Crystal record: BaSrZrSnO6 (Pmmm)

This crystal was modelled from Ba2ZrTiO6 (P4/mmm; itself made from BaTiO3 by substitution) by replacing 50% of the Ba by Sr in an ordered pattern, then replacing Ti by Sn.

PBEsol: plane-wave DFT (VASP), gave the structure
HSE03: hybrid DFT (our DFT code), at the PBEsol geometry
SevenNet-0: machine-learned potential, relaxed for itself

Computing times, on virtual CPUs of a shared Intel Xeon (Granite Rapids) server
Method | k-points | One run
PBEsol (VASP) | 4×4×6 | not given
r2SCAN (our DFT code) | 4×4×6 | 39 s on 1 CPU
HSE03 (our DFT code) | 3×3×3 | 79 s on 1 CPU
SevenNet-0 | n/a | under 1 s on 1 CPU
One run is the wall time to compute the 10-atom cell from scratch, at fixed geometry with those k-points, plus any analysis of its bands, orbitals and charges, which differs between methods.

A machine-learned potential finds that this structure, once disturbed, distorts and gains at least 9 meV per atom. The HSE03 k-mesh misses a band edge, which was reached by a step of 0.61 eV along the PBEsol bands.

The crystal is orthorhombic (Pmmm). Its primitive cell in POSCAR format:
BaSrZrSnO6
1.0
-5.8203 0 0
0 -5.8341 0
0 0 4.1473
O Sn Zr Sr Ba
6 1 1 1 1
Direct
0.2453 0.2523 0
0.7547 0.2523 0
0 0 0.5
0.7547 0.7477 0
0.2453 0.7477 0
0.5 0.5 0.5
0 0 0
0.5 0.5 0
0 0.5 0.5
0.5 0 0.5

Zr has 6 O at 2.07 Å; Sn has 6 O at 2.05 to 2.07 Å.

At 0 K, PBEsol in our DFT code finds it unstable, with imaginary vibration at the zone centre (down to 88i cm⁻¹).

Property | Method and value
Band gap (eV) | PBEsol gives 3.47, HSE03 gives 4.99
Formation energy (eV/atom) | PBEsol gives −2.863, SevenNet-0 gives −2.755
Volume per atom (Å³) | PBEsol gives 14.08, SevenNet-0 gives 14.69
Highest TO phonon at Γ (cm⁻¹) | SevenNet-0 gives 742

In PBEsol the gap is indirect; the valence edge is mainly O p; the conduction edge is mainly Sn s and Zr d.